HfVS4 (Cmmm)

This crystal was built from HfVO4 (Cmmm; itself made from VO2 by substitution) by replacing O by S.

How was it computed?
Structure relaxed by PBEsol in the program VASP.

Computing times, on virtual CPUs of a shared server
Method | k-points | One run
PBEsol (VASP) | 7×7×11 | 4 min on 2 CPUs
One run is the wall time to compute the 6-atom cell from scratch, at fixed geometry with those k-points, plus any analysis of its bands, orbitals and charges, which differs between methods.

A machine-learned potential finds that this structure, once disturbed, distorts and gains at least 7 meV per atom. The formation energy's elemental references include the S8 molecule. The density of states is a broadened average over interpolated bands, and can be 20% or more from the value at the Fermi level itself. Bulk HfVS4 was computed with parallel spins. At its relaxed geometry under PBEsol, the lower of two antiparallel starts ends about 20 meV per magnetic atom higher, and no other order was tried.

Where are the atoms?
The crystal is orthorhombic (Cmmm). Its primitive cell in POSCAR format:
HfVS4
1.0
0 4.1695 -4.1374
0 4.1695 4.1374
3.4128 0 0
S V Hf
4 1 1
Direct
0.6898 0.3102 0
0.3102 0.6898 0
0.7887 0.7887 0.5
0.2113 0.2113 0.5
0.5 0.5 0.5
0 0 0

What does the calculation predict?
Method | Formation energy (eV/atom) | Spin moment per atom (μB) | Volume per atom (Å³) | Density of states at E_F (states/eV per atom)
PBEsol | −1.075 | 0.16 | 19.62 | 0.60

It has no band gap in PBEsol, and the states at the Fermi level are mainly V d.